Relaxed structures: Ta3MoSe8

One point defect at a time was put into Ta3MoSe8: Se vacancy (site 4 of 8); Ta vacancy (site 1 of 3); Ta vacancy (site 3 of 3). The perfect cell has 24 atoms. Its lattice was held, and the atoms relaxed.

Ta3MoSe8 (P1), relaxed in PBE+D3(BJ) (VASP):
24
Lattice="-0.4547 3.3939 5.8601 0.4547 3.3939 -5.8601 -12.508 -1.6969 0.0505" pbc="T T T"
Se -10.771 1.696 -3.734
Se -7.44 1.698 -3.476
Ta -2.87 1.697 -3.159
Se -4.639 3.393 -2.317
Se -1.263 3.394 -2.053
Mo -9.252 1.697 -1.678
Se -10.968 0 -0.843
Se -10.968 3.394 -0.843
Se -7.689 0 -0.591
Se -7.689 3.394 -0.591
Ta -3.103 0 -0.233
Ta -3.103 3.394 -0.233
Se -4.869 1.696 0.616
Se -4.869 5.09 0.616
Se -1.496 1.697 0.874
Se -1.496 5.091 0.874
Ta -9.478 0 1.27
Ta -9.478 3.394 1.27
Se -11.226 1.696 2.126
Se -7.894 1.698 2.384
Ta -3.325 1.697 2.701
Se -5.094 3.393 3.543
Se -1.718 3.394 3.807
Mo -9.707 1.697 4.182

A neutral Se vacancy (site 4 of 8) in Ta3MoSe8 (P1), 24-atom cell, relaxed in PBE+D3(BJ) (VASP):
23
Lattice="-0.4547 3.3939 5.8601 0.4547 3.3939 -5.8601 -12.508 -1.6969 0.0505" pbc="T T T"
Se -10.778 1.698 -3.734
Se -7.449 1.697 -3.494
Ta -2.925 1.695 -2.919
Se -4.727 3.406 -2.325
Se -1.228 3.415 -2.057
Mo -9.248 1.7 -1.68
Se -10.971 0.005 -0.851
Se -10.977 3.392 -0.854
Se -7.696 -0.012 -0.59
Se -7.694 3.408 -0.59
Ta -3.129 0.204 -0.348
Ta -3.129 3.187 -0.348
Se -4.959 1.696 0.628
Se -4.451 5.089 0.653
Se -1.462 1.695 0.909
Ta -9.497 0.002 1.262
Ta -9.497 3.395 1.257
Se -11.242 1.699 2.118
Se -7.915 1.699 2.377
Ta -3.349 1.696 2.705
Se -5.182 3.379 3.535
Se -1.682 3.37 3.804
Mo -9.722 1.697 4.175

A neutral Ta vacancy (site 1 of 3) in Ta3MoSe8 (P1), 24-atom cell, relaxed in PBE+D3(BJ) (VASP):
23
Lattice="-0.4547 3.3939 5.8601 0.4547 3.3939 -5.8601 -12.508 -1.6969 0.0505" pbc="T T T"
Se -10.762 1.702 -3.748
Se -7.432 1.696 -3.488
Se -4.658 3.419 -2.289
Se -1.288 3.384 -2.045
Mo -9.244 1.704 -1.687
Se -10.969 3.395 -0.858
Se -10.954 0 -0.85
Se -7.681 0.003 -0.605
Se -7.678 3.396 -0.602
Ta -3.095 -0.083 -0.262
Ta -3.094 3.473 -0.261
Se -4.799 1.695 0.633
Se -4.897 5.089 0.573
Se -1.553 1.695 0.885
Se -1.52 5.089 0.9
Ta -9.468 0.003 1.262
Ta -9.474 3.395 1.254
Se -11.217 1.694 2.115
Se -7.883 1.702 2.375
Ta -3.331 1.695 2.806
Se -5.108 3.373 3.567
Se -1.739 3.392 3.819
Mo -9.693 1.694 4.172

A neutral Ta vacancy (site 3 of 3) in Ta3MoSe8 (P1), 24-atom cell, relaxed in PBE+D3(BJ) (VASP):
23
Lattice="-0.4547 3.3939 5.8601 0.4547 3.3939 -5.8601 -12.508 -1.6969 0.0505" pbc="T T T"
Se -10.786 1.699 -3.728
Se -7.425 1.7 -3.471
Ta -2.856 1.775 -3.217
Se -4.646 3.393 -2.356
Se -1.285 3.392 -2.052
Mo -9.249 1.697 -1.684
Se -10.961 0 -0.838
Se -10.959 3.396 -0.837
Se -7.686 0.007 -0.582
Se -7.691 3.39 -0.582
Ta -3.097 -0.001 -0.146
Se -4.887 1.662 0.625
Se -4.892 5.13 0.628
Se -1.507 1.701 0.863
Se -1.51 5.079 0.86
Ta -9.475 -0.011 1.279
Ta -9.479 3.407 1.283
Se -11.217 1.696 2.137
Se -7.893 1.697 2.385
Ta -3.311 1.616 2.643
Se -5.015 3.392 3.543
Se -1.77 3.393 3.795
Mo -9.7 1.699 4.191
